Relaxed structures: Sn

Biaxial strain was applied to pure Sn in the (001) plane. Positive strain is tensile. The atoms and the rest of the lattice relaxed, so that the only stress is the imposed one.

Sn (I41/amd), +1.5% biaxial strain in the (001) plane, relaxed in PBEsol (our DFT code):
{"group": "I4_1/amd", "origin": 2, "cell": {"a": 5.912, "c": 3.135}, "sites": [["Sn", "4a", 0, 0.25, 0.875]]}

Sn (I41/amd), +1.5% biaxial strain in the (001) plane, relaxed in r2SCAN (our DFT code):
{"group": "I4_1/amd", "origin": 2, "cell": {"a": 5.953, "c": 3.168}, "sites": [["Sn", "4a", 0, 0.25, 0.875]]}

Sn (I41/amd), +3% biaxial strain in the (001) plane, relaxed in PBEsol (our DFT code):
{"group": "I4_1/amd", "origin": 2, "cell": {"a": 6.0, "c": 3.111}, "sites": [["Sn", "4a", 0, 0.25, 0.875]]}

Sn (I41/amd), +3% biaxial strain in the (001) plane, relaxed in r2SCAN (our DFT code):
{"group": "I4_1/amd", "origin": 2, "cell": {"a": 6.041, "c": 3.141}, "sites": [["Sn", "4a", 0, 0.25, 0.875]]}

Sn (I41/amd), +4.5% biaxial strain in the (001) plane, relaxed in PBEsol (our DFT code):
{"group": "I4_1/amd", "origin": 2, "cell": {"a": 6.087, "c": 3.082}, "sites": [["Sn", "4a", 0, 0.25, 0.875]]}

Sn (I41/amd), +4.5% biaxial strain in the (001) plane, relaxed in PBE (VASP):
{"group": "I4_1/amd", "origin": 2, "cell": {"a": 6.199, "c": 3.139}, "sites": [["Sn", "4a", 0, 0.25, 0.875]]}

Sn (I41/amd), +4.5% biaxial strain in the (001) plane, relaxed in r2SCAN (our DFT code):
{"group": "I4_1/amd", "origin": 2, "cell": {"a": 6.129, "c": 3.11}, "sites": [["Sn", "4a", 0, 0.25, 0.875]]}

Sn (I41/amd), +4.5% biaxial strain in the (001) plane, other dimensions held, relaxed in PBEsol (our DFT code):
{"group": "I4_1/amd", "origin": 2, "cell": {"a": 6.087, "c": 3.167}, "sites": [["Sn", "4a", 0, 0.25, 0.875]]}

Sn (I41/amd), +4.5% biaxial strain in the (001) plane, other dimensions held, relaxed in PBE (VASP):
{"group": "I4_1/amd", "origin": 2, "cell": {"a": 6.199, "c": 3.227}, "sites": [["Sn", "4a", 0, 0.25, 0.875]]}

Sn (I41/amd), +4.5% biaxial strain in the (001) plane, other dimensions held, relaxed in r2SCAN (our DFT code):
{"group": "I4_1/amd", "origin": 2, "cell": {"a": 6.129, "c": 3.206}, "sites": [["Sn", "4a", 0, 0.25, 0.875]]}
